ZrWSi4 (C2/m)

ZrWSi4 was derived from NbWSi4 (C2/m; itself made from WSi2 by substitution) by replacing Nb by Zr.

PBE: plane-wave DFT (VASP), gave the structure
PET-MAD-S 1.6: machine-learned potential, relaxed for itself

Computing times, on virtual CPUs of a shared server
Method | k-points | One run
PBE (VASP) | 12×12×6 | 3.4 min on 2 CPUs
PET-MAD-S 1.6 | n/a | under 1 s on 1 CPU
One run is the wall time to compute the 6-atom cell from scratch, at fixed geometry with those k-points, plus any analysis of its bands, orbitals and charges, which differs between methods.

The density of states is a broadened average over interpolated bands, and can be 20% or more from the value at the Fermi level itself.

data_ZrWSi4
_symmetry_space_group_name_H-M 'C2/m'
_symmetry_Int_Tables_number 12
_cell_length_a 8.814
_cell_length_b 3.268
_cell_length_c 6.811
_cell_angle_alpha 90
_cell_angle_beta 111.37
_cell_angle_gamma 90
loop_
_atom_site_label
_atom_site_fract_x
_atom_site_fract_y
_atom_site_fract_z
Si1 0.3318 0 0.1566
Si2 0.6613 0 0.3054
Zr1 0 0 0.5
W1 0 0 0

At 0 K, PET-MAD-S 1.6 finds it unstable, with imaginary vibration in a supercell of 48 atoms (down to 96i cm⁻¹).

Property | Method and value
Formation energy (eV/atom) | PBE gives −0.346, PET-MAD-S 1.6 gives −0.320
Volume per atom (Å³) | PBE gives 15.22, PET-MAD-S 1.6 gives 15.07
Bulk modulus (GPa) | PET-MAD-S 1.6 gives 142
Density of states at E_F (states/eV per atom) | PBE gives 0.31

It has no band gap in PBE, and the states at the Fermi level are mainly Zr d, W d and Si p.